Crystal record: Zr3TiIn2C2 (P3m1)

Zr3TiIn2C2 was modelled from Zr3VIn2C2 (P3m1) by replacing V by Ti.

How was it computed?
r2SCAN: meta-GGA DFT, gave the structure
PBEsol: plane-wave DFT, relaxed for itself
PET-MAD-S 1.6: machine-learned potential, relaxed for itself

Computing times, on virtual CPUs of a shared AMD EPYC server
Method | k-points | One run
r2SCAN | 13×13×3 | 94 s on 1 CPU
PBEsol | 13×13×3 | 57 s on 1 CPU
r2SCAN+SOC | 13×13×3 | 5 min on 8 CPUs
HSE06 | 11×11×3 | 1.7 min on 6 CPUs
PET-MAD-S 1.6 | n/a | under 1 s on 1 CPU
PBEsol+DMFT (w2dynamics) | 12×12×2 | not given
One run is the wall time to compute the 8-atom cell from scratch, at fixed geometry with those k-points, plus any analysis of its bands, orbitals and charges, which differs between methods. DMFT's k-points and times are for primitive cells, which can have fewer atoms, and one run covers its bands and all the iterations of its loop.

The formation energy's elemental references include diamond-cubic C. The resistivity is only the part that phonons cause in a perfect, ordered crystal, by the Boltzmann equation with harmonic phonons and no thermal expansion. In tests, half of 74 compounds measured 1.1 to 2 times r2SCAN's value, or 1.2 to 2.1 times PBEsol's, in part from their defects. A quarter measured more, carbides often several times as much, and a few about a third less than was computed. The mean over directions is the inverse of the mean conductivity, and is near a polycrystal's value.

Where are the atoms?
The crystal is trigonal (P3m1). Its primitive cell in POSCAR format:
Zr3TiIn2C2
1.0
3.3097 0 0
-1.6548 2.8663 0
0 0 14.8266
C Ti Zr In
2 1 3 2
Direct
0.6667 0.3333 0.4323
0.6667 0.3333 0.9192
0.3333 0.6667 0.8491
0 0 0.0054
0 0 0.3482
0.3333 0.6667 0.517
0 0 0.6886
0.3333 0.6667 0.1766

What is known of its stability?
At 0 K, r2SCAN finds no imaginary vibration in a supercell of 400 atoms.

What does the calculation predict?
Property | r2SCAN | PBEsol | PET-MAD-S 1.6
Formation energy (eV/atom) | −0.832 | −0.759 | −0.821
Volume per atom (Å³) | 17.58 | 17.13 | 17.59
Resistivity from phonons at 300 K (mean over directions), in μΩ cm | 15.2 | 14.4 | n/a
Bulk modulus (GPa) | n/a | 130 | 101

It has no band gap in r2SCAN, and the states at the Fermi level are mainly Zr d and Ti d. It has none in HSE06 either. Dynamical mean-field theory (PBEsol+DMFT in w2dynamics; U = 3.7 eV and J = 0.57 eV on Ti d) describes the paramagnet at 600 K. Such results depend on U and J. The paramagnet is a Fermi liquid. It has a mass enhancement of 1.0 and no large unscreened d moment.